Tetragonal Ca2Pb3Si3 from first principles

The starting structure is that of NaPb3 (Pm-3m), with half of the Pb replaced by Si and Na replaced by Ca in one ordered arrangement.

Method
GPAW relaxed the cell in PBEsol, with GPAW's PBE PAW data sets, plane waves to 550 eV, Gaussian smearing of 0.1 eV. A copy was also relaxed with the machine-learned potential PET-MAD-S 1.6.

Computing times, on virtual CPUs of a shared server
Method | k-points | One run
PBEsol (GPAW) | 8×8×4 | 2.7 min on 2 CPUs
r2SCAN+D3(BJ) (VASP) | 8×8×4 | not given
PET-MAD-S 1.6 | n/a | under 1 s on 1 CPU
One run is the wall time to compute the 8-atom cell from scratch, at fixed geometry with those k-points, plus any analysis of its bands, orbitals and charges, which differs between methods.

A machine-learned potential finds that this structure, once disturbed, distorts and gains at least 64 meV per atom. The density of states is a broadened average over interpolated bands, and can be 20% or more from the value at the Fermi level itself.

Properties
Property | PBEsol | PET-MAD-S 1.6
Formation energy (eV/atom) | −0.074 | 0.013
Volume per atom (Å³) | 23.15 | 24.10
Density of states at E_F (states/eV per atom) | 0.37 | n/a

It has no band gap in PBEsol, and the states at the Fermi level are mainly Si p and Pb p.

Stability
At 0 K, PET-MAD-S 1.6 finds it unstable, with imaginary vibration at the zone centre (down to 143i cm⁻¹).

Structure
The crystal is tetragonal (P-4m2). Its primitive cell in extended XYZ format, in Å:
8
Lattice="4.5135 0 0 0 4.5135 0 0 0 9.0906" pbc="T T T"
Si 2.257 0 2.42
Si 2.257 2.257 4.545
Si 0 2.257 6.671
Ca 0 0 0
Ca 0 0 4.545
Pb 2.257 2.257 0
Pb 0 2.257 2.368
Pb 2.257 0 6.723